Relaxed structures: HfTiVN3

The Ti and V atoms of HfTiVN3 were arranged in different patterns on the sites that they share. All patterns used one cell of 12 atoms with 4 of these sites, and the atoms and the lattice relaxed.

HfTiVN3 (C2), spin-polarized, relaxed in PBE (VASP):
{"group": "C2", "cell": {"a": 5.32, "b": 9.177, "c": 3.061, "beta": 125.11}, "sites": [["Hf", "2a", 0, 0.9985, 0], ["N", "2b", 0, 0.171, 0.5], ["N", "2b", 0, 0.5011, 0.5], ["N", "2b", 0, 0.8288, 0.5], ["Ti", "2a", 0, 0.6725, 0], ["V", "2a", 0, 0.3281, 0]]}
